Relaxed structures: Pt5AgP

In Pt5AgP, every Ag atom was replaced by Cu or Au. Each began in the structure of Pt5AgP, and the atoms and the lattice relaxed within its symmetry.

Pt5AgP (P4/mmm), relaxed in r2SCAN (VASP):
{"group": "P4/mmm", "cell": {"a": 3.921, "c": 7.074}, "sites": [["Ag", "1c", 0.5, 0.5, 0], ["P", "1b", 0, 0, 0.5], ["Pt", "1a", 0, 0, 0], ["Pt", "4i", 0, 0.5, 0.2978]]}

Pt5AgP (P4/mmm), relaxed in PBEsol (VASP):
{"group": "P4/mmm", "cell": {"a": 3.904, "c": 6.988}, "sites": [["Ag", "1c", 0.5, 0.5, 0], ["P", "1b", 0, 0, 0.5], ["Pt", "1a", 0, 0, 0], ["Pt", "4i", 0, 0.5, 0.2965]]}

Pt5AgP (P4/mmm), relaxed in AM05 (Quantum ESPRESSO):
{"group": "P4/mmm", "cell": {"a": 3.898, "c": 6.972}, "sites": [["Ag", "1c", 0.5, 0.5, 0], ["P", "1b", 0, 0, 0.5], ["Pt", "1a", 0, 0, 0], ["Pt", "4i", 0, 0.5, 0.297]]}

Pt5AgP (P4/mmm), relaxed in MS1 (VASP):
{"group": "P4/mmm", "cell": {"a": 3.886, "c": 6.992}, "sites": [["Ag", "1c", 0.5, 0.5, 0], ["P", "1b", 0, 0, 0.5], ["Pt", "1a", 0, 0, 0], ["Pt", "4i", 0, 0.5, 0.2972]]}

Pt5AgP (P4/mmm), relaxed in LDA (SIESTA):
{"group": "P4/mmm", "cell": {"a": 3.886, "c": 6.943}, "sites": [["Ag", "1c", 0.5, 0.5, 0], ["P", "1b", 0, 0, 0.5], ["Pt", "1a", 0, 0, 0], ["Pt", "4i", 0, 0.5, 0.2953]]}

Pt5CuP (P4/mmm), relaxed in MS1 (VASP):
{"group": "P4/mmm", "cell": {"a": 3.838, "c": 6.855}, "sites": [["Cu", "1c", 0.5, 0.5, 0], ["P", "1b", 0, 0, 0.5], ["Pt", "1a", 0, 0, 0], ["Pt", "4i", 0, 0.5, 0.2883]]}

Pt5AuP (P4/mmm), relaxed in PBEsol (VASP):
{"group": "P4/mmm", "cell": {"a": 3.894, "c": 7.073}, "sites": [["Au", "1c", 0.5, 0.5, 0], ["P", "1b", 0, 0, 0.5], ["Pt", "1a", 0, 0, 0], ["Pt", "4i", 0, 0.5, 0.2986]]}

Pt5AuP (P4/mmm), relaxed in AM05 (Quantum ESPRESSO):
{"group": "P4/mmm", "cell": {"a": 3.889, "c": 7.047}, "sites": [["Au", "1c", 0.5, 0.5, 0], ["P", "1b", 0, 0, 0.5], ["Pt", "1a", 0, 0, 0], ["Pt", "4i", 0, 0.5, 0.299]]}

Pt5AuP (P4/mmm), relaxed in MS1 (VASP):
{"group": "P4/mmm", "cell": {"a": 3.869, "c": 7.08}, "sites": [["Au", "1c", 0.5, 0.5, 0], ["P", "1b", 0, 0, 0.5], ["Pt", "1a", 0, 0, 0], ["Pt", "4i", 0, 0.5, 0.299]]}

Pt5AuP (P4/mmm), relaxed in LDA (SIESTA):
{"group": "P4/mmm", "cell": {"a": 3.88, "c": 7.025}, "sites": [["Au", "1c", 0.5, 0.5, 0], ["P", "1b", 0, 0, 0.5], ["Pt", "1a", 0, 0, 0], ["Pt", "4i", 0, 0.5, 0.2978]]}

Pt5CuP (P4/mmm), held on the lattice of Pt5AgP, relaxed in r2SCAN (VASP):
{"group": "P4/mmm", "cell": {"a": 3.921, "c": 7.075}, "sites": [["Cu", "1c", 0.5, 0.5, 0], ["P", "1b", 0, 0, 0.5], ["Pt", "1a", 0, 0, 0], ["Pt", "4i", 0, 0.5, 0.2896]]}

Pt5CuP (P4/mmm), held on the lattice of Pt5AgP, relaxed in PBEsol (VASP):
{"group": "P4/mmm", "cell": {"a": 3.904, "c": 6.988}, "sites": [["Cu", "1c", 0.5, 0.5, 0], ["P", "1b", 0, 0, 0.5], ["Pt", "1a", 0, 0, 0], ["Pt", "4i", 0, 0.5, 0.2889]]}

Pt5CuP (P4/mmm), held on the lattice of Pt5AgP, relaxed in MS1 (VASP):
{"group": "P4/mmm", "cell": {"a": 3.886, "c": 6.992}, "sites": [["Cu", "1c", 0.5, 0.5, 0], ["P", "1b", 0, 0, 0.5], ["Pt", "1a", 0, 0, 0], ["Pt", "4i", 0, 0.5, 0.2885]]}

Pt5CuP (P4/mmm), held on the lattice of Pt5AgP, relaxed in LDA (SIESTA):
{"group": "P4/mmm", "cell": {"a": 3.886, "c": 6.944}, "sites": [["Cu", "1c", 0.5, 0.5, 0], ["P", "1b", 0, 0, 0.5], ["Pt", "1a", 0, 0, 0], ["Pt", "4i", 0, 0.5, 0.2875]]}
